Relaxed structures: Sc2Zn2O5

One point defect at a time was put into Sc2Zn2O5: O vacancy (next to 3 Sc and 3 Zn); Zn vacancy; O interstitial. The perfect cell has 36 atoms. Its lattice was held, and the atoms relaxed.

Sc2Zn2O5 (P-3m1), relaxed in r2SCAN+D3(BJ):
{"group": "P-3m1", "cell": {"a": 3.138, "c": 11.844}, "sites": [["O", "1a", 0, 0, 0], ["O", "2d", "1/3", "2/3", 0.3849], ["O", "2d", "1/3", "2/3", 0.8002], ["Sc", "2c", 0, 0, 0.3195], ["Zn", "2d", "1/3", "2/3", 0.0999]]}

A neutral O vacancy (next to 3 Sc and 3 Zn) in Sc2Zn2O5 (P-3m1), 36-atom cell, relaxed in r2SCAN:
35
Lattice="6.295 0 0 -3.1475 5.4517 0 0 0 12.1444" pbc="T T T"
O 3.139 0.005 0.002
O 6.25 0.043 0.014
O 1.515 2.743 0.014
O 4.578 2.808 0.048
Zn 1.598 0.895 1.239
Zn 4.752 0.942 1.168
Zn -0.013 3.591 1.168
Zn 3.114 3.654 1.205
O 0 1.817 2.388
O 3.152 1.796 2.396
O 1.596 4.53 2.392
O -1.553 4.55 2.396
Sc -1.564 2.72 3.806
Sc 1.584 2.723 3.813
Sc -3.14 5.444 3.813
Sc 0.011 5.445 3.798
O 1.584 0.903 4.588
O 4.73 0.905 4.588
O 0.008 3.628 4.588
O 3.159 3.628 4.589
O 1.517 4.576 7.423
O -0.053 1.848 7.597
O 3.068 1.864 7.605
O -1.654 4.589 7.605
Sc 3.134 0.007 8.26
Sc 6.182 0.013 8.296
Sc 1.506 2.817 8.296
Sc 4.667 2.757 8.404
O 4.601 0.877 9.681
O 3.081 3.673 9.737
O -0.033 3.755 9.681
Zn 0.664 1.434 10.781
Zn 3.285 1.812 10.963
Zn -1.5 4.427 10.963
Zn 1.564 4.548 10.955

A neutral O vacancy (next to 3 Sc and 3 Zn) in Sc2Zn2O5 (P-3m1), 36-atom cell, relaxed in PBEsol:
35
Lattice="6.2755 0 0 -3.1377 5.4347 0 0 0 12.5215" pbc="T T T"
O 3.108 0.017 -0.001
O 6.208 0.056 0.018
O 1.487 2.748 0.018
O 4.545 2.81 0.046
Zn 1.585 0.897 1.238
Zn 4.726 0.947 1.173
Zn -0.027 3.586 1.173
Zn 3.094 3.649 1.205
O 0 1.811 2.388
O 3.144 1.789 2.393
O -1.547 4.534 2.393
O 1.588 4.518 2.391
Sc -1.561 2.713 3.794
Sc 1.577 2.715 3.798
Sc -3.132 5.429 3.798
Sc 0.01 5.429 3.788
O 1.578 0.901 4.573
O 4.716 0.902 4.577
O 0.007 3.617 4.577
O 3.148 3.617 4.576
O 1.521 4.556 7.813
O -0.039 1.834 7.992
O 3.071 1.852 8
O -1.637 4.566 8
Sc 3.137 0.001 8.66
Sc 6.173 0.004 8.692
Sc 1.515 2.804 8.692
Sc 4.667 2.74 8.802
O 4.604 0.868 10.065
O -0.019 3.731 10.065
O 3.079 3.657 10.118
Zn 0.658 1.432 11.16
Zn 3.27 1.8 11.334
Zn -1.493 4.42 11.334
Zn 1.565 4.531 11.342

A neutral O vacancy (next to 3 Sc and 3 Zn) in Sc2Zn2O5 (P-3m1), 36-atom cell, relaxed in r2SCAN+D3(BJ):
35
Lattice="6.2755 0 0 -3.1377 5.4347 0 0 0 11.8437" pbc="T T T"
O 3.124 0.008 0.001
O 6.232 0.042 0.011
O 1.511 2.734 0.011
O 4.569 2.797 0.042
Zn 1.587 0.895 1.224
Zn 4.732 0.943 1.156
Zn -0.019 3.582 1.156
Zn 3.104 3.643 1.196
O -0.002 1.813 2.373
O 3.138 1.794 2.381
O -1.554 4.537 2.381
O 1.585 4.519 2.375
Sc -1.564 2.715 3.784
Sc 1.574 2.716 3.789
Sc -3.134 5.43 3.789
Sc 0.007 5.431 3.774
O 1.576 0.902 4.57
O 4.711 0.905 4.569
O 0.003 3.619 4.569
O 3.145 3.619 4.571
O 1.519 4.558 7.149
O -0.043 1.836 7.312
O 3.071 1.851 7.325
O -1.636 4.567 7.325
Sc 3.133 0.003 7.989
Sc 6.174 0.007 8.014
Sc 1.512 2.801 8.014
Sc 4.665 2.741 8.124
O 4.604 0.874 9.404
O -0.024 3.728 9.404
O 3.08 3.657 9.452
Zn 0.634 1.446 10.474
Zn 3.259 1.808 10.665
Zn -1.506 4.426 10.665
Zn 1.559 4.535 10.663

A neutral Zn vacancy in Sc2Zn2O5 (P-3m1), 36-atom cell, spin-polarized, relaxed in r2SCAN:
{"group": "P3m1", "cell": {"a": 6.295, "c": 12.144}, "sites": [["O", "1a", 0, 0, 0.1924], ["O", "1a", 0, 0, 0.6296], ["O", "1b", "1/3", "2/3", 0.003], ["O", "1c", "2/3", "1/3", 0.3759], ["O", "1c", "2/3", "1/3", 0.809], ["O", "3d", 0.1681, 0.3362, 0.3738], ["O", "3d", 0.1783, 0.3565, 0.8013], ["O", "3d", 0.3584, 0.1792, 0.0073], ["O", "3d", 0.5024, 0.0048, 0.1955], ["O", "3d", 0.505, 0.0101, 0.6255], ["Sc", "1b", "1/3", "2/3", 0.3063], ["Sc", "1b", "1/3", "2/3", 0.6813], ["Sc", "3d", 0.3305, 0.1653, 0.6964], ["Sc", "3d", 0.3341, 0.167, 0.3122], ["Zn", "1c", "2/3", "1/3", 0.1012], ["Zn", "3d", 0.0063, 0.5032, 0.8983], ["Zn", "3d", 0.1609, 0.3218, 0.0884]]}

A neutral Zn vacancy in Sc2Zn2O5 (P-3m1), 36-atom cell, spin-polarized, relaxed in PBEsol:
{"group": "P3m1", "cell": {"a": 6.275, "c": 12.521}, "sites": [["O", "1a", 0, 0, 0.1864], ["O", "1a", 0, 0, 0.6429], ["O", "1b", "1/3", "2/3", 0.0026], ["O", "1c", "2/3", "1/3", 0.3628], ["O", "1c", "2/3", "1/3", 0.8155], ["O", "3d", 0.1675, 0.335, 0.3611], ["O", "3d", 0.1785, 0.357, 0.8076], ["O", "3d", 0.3561, 0.1781, 0.0061], ["O", "3d", 0.5009, 0.0017, 0.1892], ["O", "3d", 0.5053, 0.0106, 0.6387], ["Sc", "1b", "1/3", "2/3", 0.2959], ["Sc", "1b", "1/3", "2/3", 0.6931], ["Sc", "3d", 0.3305, 0.1653, 0.7077], ["Sc", "3d", 0.334, 0.167, 0.3005], ["Zn", "1c", "2/3", "1/3", 0.097], ["Zn", "3d", 0.0051, 0.5025, 0.903], ["Zn", "3d", 0.1606, 0.3211, 0.0857]]}

A neutral Zn vacancy in Sc2Zn2O5 (P-3m1), 36-atom cell, spin-polarized, relaxed in r2SCAN+D3(BJ):
{"group": "P3m1", "cell": {"a": 6.275, "c": 11.844}, "sites": [["O", "1a", 0, 0, 0.1969], ["O", "1a", 0, 0, 0.6207], ["O", "1b", "1/3", "2/3", 0.0031], ["O", "1c", "2/3", "1/3", 0.3845], ["O", "1c", "2/3", "1/3", 0.8048], ["O", "3d", 0.1684, 0.3368, 0.3826], ["O", "3d", 0.1781, 0.3562, 0.7968], ["O", "3d", 0.3577, 0.1789, 0.0069], ["O", "3d", 0.5022, 0.0045, 0.1996], ["O", "3d", 0.5053, 0.0106, 0.6167], ["Sc", "1b", "1/3", "2/3", 0.3122], ["Sc", "1b", "1/3", "2/3", 0.6736], ["Sc", "3d", 0.3303, 0.1651, 0.6901], ["Sc", "3d", 0.3339, 0.167, 0.3193], ["Zn", "1c", "2/3", "1/3", 0.1032], ["Zn", "3d", 0.0062, 0.5031, 0.8965], ["Zn", "3d", 0.1606, 0.3213, 0.0902]]}
